Relaxed structures: HfTiS4

Sheets with different numbers of (100) layers were taken from layered HfTiS4, stacked as in the bulk. Indices refer to the conventional cell of the ordered crystal (P2/m). On the hexagonal axes of the simpler crystal in which Ti and Hf aren't told apart, (100) is of the type {0001}. Each sheet stands free in vacuum, and its atoms and in-plane lattice relaxed.

A sheet of HfTiS4 (P2/m), 3 layers, relaxed in PBE+D3(BJ) (VASP) (doubtful: the result may have an error that comes from the set-up or the analysis):
18
Lattice="6.0435 0 0 0 3.4955 0 0 0 27.1907" pbc="T T F"
S 3.959 0 6.519
S 1.076 1.748 6.475
Hf 0.002 0 7.922
Ti 3.032 1.748 7.959
S 2.074 0 9.36
S 4.977 1.748 9.396
S 1.068 1.748 12.138
S 3.961 0 12.177
Hf 6.04 0 13.595
Ti 3.018 1.748 13.595
S 2.075 0 15.013
S 4.968 1.748 15.053
S 3.962 0 17.831
S 1.059 1.748 17.795
Ti 3.004 1.748 19.232
Hf 6.034 0 19.269
S 2.076 0 20.672
S 4.96 1.748 20.716
